Relaxed structures: GaAl3N4

The Al and Ga atoms of GaAl3N4 were arranged in different patterns on the sites that they share. All patterns used one cell of 16 atoms with 8 of these sites, and the atoms and the lattice relaxed.

GaAl3N4 (Pm), Pm order with 33% unlike pairs, relaxed in PBEsol (Quantum ESPRESSO):
{"group": "Pm", "cell": {"a": 5.419, "b": 3.13, "c": 10.082, "beta": 90.0}, "sites": [["Al", "1a", 0.3318, 0, 0.2509], ["Al", "1a", 0.3324, 0, 0.7489], ["Al", "1a", 0.6649, 0, 0.5019], ["Al", "1b", 0.1676, 0.5, 0.9988], ["Al", "1b", 0.168, 0.5, 0.501], ["Al", "1b", 0.834, 0.5, 0.7474], ["Ga", "1a", 0.6664, 0, 0.9984], ["Ga", "1b", 0.8349, 0.5, 0.2526], ["N", "1a", 0.3263, 0, 0.9375], ["N", "1a", 0.3327, 0, 0.4402], ["N", "1a", 0.6606, 0, 0.1918], ["N", "1a", 0.6655, 0, 0.6905], ["N", "1b", 0.1677, 0.5, 0.6892], ["N", "1b", 0.1735, 0.5, 0.1884], ["N", "1b", 0.8334, 0.5, 0.4467], ["N", "1b", 0.8404, 0.5, 0.9358]]}

GaAl3N4 (Pm), Pm order with 42% unlike pairs, relaxed in PBEsol (Quantum ESPRESSO):
{"group": "Pm", "cell": {"a": 5.043, "b": 3.13, "c": 5.418, "beta": 90.04}, "sites": [["Al", "1a", 0.4876, 0, 0.3317], ["Al", "1b", 0.4874, 0.5, 0.835], ["Al", "1b", 0.9868, 0.5, 0.1674], ["Ga", "1a", 0.9859, 0, 0.6663], ["N", "1a", 0.1097, 0, 0.3263], ["N", "1a", 0.5976, 0, 0.6664], ["N", "1b", 0.1116, 0.5, 0.8403], ["N", "1b", 0.609, 0.5, 0.1672]]}

GaAl3N4 (Pm), Pm order with 38% unlike pairs, relaxed in PBEsol (Quantum ESPRESSO):
{"group": "Pm", "cell": {"a": 5.417, "b": 3.13, "c": 10.085, "beta": 90.0}, "sites": [["Al", "1a", 0.3332, 0, 0.5051], ["Al", "1a", 0.6674, 0, 0.2572], ["Al", "1b", 0.1659, 0.5, 0.2587], ["Al", "1b", 0.1667, 0.5, 0.7541], ["Al", "1b", 0.8332, 0.5, 0.5042], ["Al", "1b", 0.8341, 0.5, 0.0087], ["Ga", "1a", 0.3316, 0, 0.008], ["Ga", "1a", 0.6673, 0, 0.7561], ["N", "1a", 0.3276, 0, 0.6942], ["N", "1a", 0.3325, 0, 0.2022], ["N", "1a", 0.6666, 0, 0.4459], ["N", "1a", 0.673, 0, 0.9505], ["N", "1b", 0.1598, 0.5, 0.9429], ["N", "1b", 0.1667, 0.5, 0.4467], ["N", "1b", 0.8339, 0.5, 0.1978], ["N", "1b", 0.8391, 0.5, 0.6919]]}
